Crystal record: Sr2UP2O10 (C2/m)

This crystal was built from Ba2UP2O10 (C2/m) by replacing Ba by Sr.

How was it computed?
The geometry is from r2SCAN (our DFT code, 500 eV cutoff) under symmetry constraints. Values from the hybrid HSE06 (our DFT code) follow a separate relaxation.

Computing times, on virtual CPUs of a shared AMD EPYC server
Method | k-points | One run
r2SCAN (our DFT code) | 5×5×4 | 62 s on 1 CPU
r2SCAN (VASP) | 5×5×4 | not given
revTPSS (VASP) | 5×5×4 | not given
HSE06 (our DFT code) | 5×5×4 | 6.9 min on 4 CPUs
HISS (our DFT code) | 3×3×3 | 2.9 min on 4 CPUs
One run is the wall time to compute the 15-atom cell from scratch, at fixed geometry with those k-points, plus any analysis of its bands, orbitals and charges, which differs between methods. Semilocal runs correct the energies, forces and stresses of HISS (our DFT code) for a coarse k-mesh, and a single run's time leaves them out.

A machine-learned potential finds that this structure, once disturbed, distorts and gains at least 14 meV per atom. The formation energy's elemental references include orthorhombic P. Spin-orbit coupling is left out of the properties listed below, though it is strong in a 5f shell. Spin-orbit coupling splits 5f bands by about 1 eV, so the gaps, masses and densities of states of a method without it are rough.

What does the calculation predict?
Method | Band gap (eV) | Formation energy (eV/atom) | Volume per atom (Å³) | Harmonic-mean hole mass (m_e)
r2SCAN | 2.51 | −3.069 | 14.07 | 3.04
HSE06 | 4.37 | −3.006 | 14.34 | 2.58

In r2SCAN the gap is nearly direct; the valence edge is mainly O p; the conduction edge is mainly U f. The hybrid HISS in our DFT code disagrees on the band gap, giving 5.58 eV. HLE16 in the program VASP disagrees on the band gap, giving 1.37 eV.

What is known of its stability?
At 0 K, PBEsol in our DFT code finds it unstable, with imaginary vibration at the zone centre (down to 58i cm⁻¹).

Where are the atoms?
The crystal is monoclinic (C2/m). Its primitive cell in extended XYZ format, in Å:
15
Lattice="-2.7177 -1.4837 5.9032 2.7177 -1.4837 5.9032 0 6.6202 -0.1677" pbc="T T T"
O 0 0.086 6.198
O 0 3.567 5.441
O -1.482 1.683 4.036
O 1.482 1.683 4.036
O 1.482 1.97 7.603
O -1.482 1.97 7.603
O 0 -1.595 8.66
O 0 5.248 2.979
O 0 -1.615 11.187
O 0 5.268 0.452
P 0 -0.768 9.923
P 0 4.421 1.715
Sr 0 2.722 9.786
Sr 0 0.931 1.852
U 0 1.826 5.819